Mg4Mn3S6Se (R3m)

Mg4Mn3S6Se was built from Cd4Zn3S6Se (R3m; itself made from CdS by substitution) by replacing Zn by Hg, then replacing Cd by Mg, then replacing Hg by Mn.

HSE06: hybrid DFT (VASP), gave the structure
r2SCAN: meta-GGA DFT (VASP), relaxed for itself
SevenNet-0: machine-learned potential, relaxed for itself

Computing times, on virtual CPUs of a shared Intel Xeon server
Method | k-points | One run
HSE06 (VASP) | 3×3×3 | not given
r2SCAN (VASP) | 7×7×7 | not given
SevenNet-0 | n/a | under 1 s on 1 CPU
PBEsol+DMFT (w2dynamics) | 10×10×10 | 22 min on 16 CPUs
One run is the wall time to compute the 14-atom cell from scratch, at fixed geometry with those k-points, plus any analysis of its bands, orbitals and charges, which differs between methods. Semilocal runs correct the energies, forces and stresses of HSE06 (VASP) for a coarse k-mesh, and a single run's time leaves them out. DMFT's k-points and times are for primitive cells, which can have fewer atoms, and one run covers its bands and all the iterations of its loop.

The formation energy's elemental references include antiferromagnetic fcc Mn and the S8 molecule. The HSE06 k-mesh is coarse, which can put its gap about 0.1 eV off. The spins were started parallel, and another order may lie lower.

data_Mg4Mn3S6Se
_symmetry_space_group_name_H-M 'R3m'
_symmetry_Int_Tables_number 160
_cell_length_a 4.036
_cell_length_b 4.036
_cell_length_c 69.037
_cell_angle_alpha 90
_cell_angle_beta 90
_cell_angle_gamma 120
loop_
_atom_site_label
_atom_site_fract_x
_atom_site_fract_y
_atom_site_fract_z
S1 0 0 0.0355
S2 0 0 0.7492
S3 0 0 0.4629
S4 0 0 0.8943
S5 0 0 0.6081
S6 0 0 0.3219
Mn1 0 0 0.141
Mn2 0 0 0.5725
Mn3 0 0 0.2865
Se1 0 0 0.1782
Mg1 0 0 0
Mg2 0 0 0.7137
Mg3 0 0 0.4274
Mg4 0 0 0.8588

Property | Method and value
Band gap (eV) | HSE06 gives 2.57, r2SCAN gives 1.27
Formation energy (eV/atom) | HSE06 gives −1.352, r2SCAN gives −1.369, SevenNet-0 gives −1.011
Spin moment per atom (μB) | HSE06 gives 1.07, r2SCAN gives 1.07
Volume per atom (Å³) | HSE06 gives 23.18, r2SCAN gives 22.95, SevenNet-0 gives 23.27
Bulk modulus (GPa) | SevenNet-0 gives 52

In HSE06 the valence edge is mainly S p and Mn d. PBEsol in the program VASP disagrees on the band gap, giving 0.14 eV. Dynamical mean-field theory (PBEsol+DMFT in w2dynamics; U = 6 eV and J = 0.76 eV on Mn d; a static U of 3 eV on S p and 3 eV on Se p) describes the paramagnet at 600 K. Such results depend on U and J, and a gap is typically 0.6 eV off. The paramagnet is an insulator, whose gap is set by a wide band with few states. It has a gap of about 2.8 eV and unscreened d moments of up to 4.8 μB.

At 0 K, SevenNet-0 finds no imaginary vibration in a supercell of 56 atoms.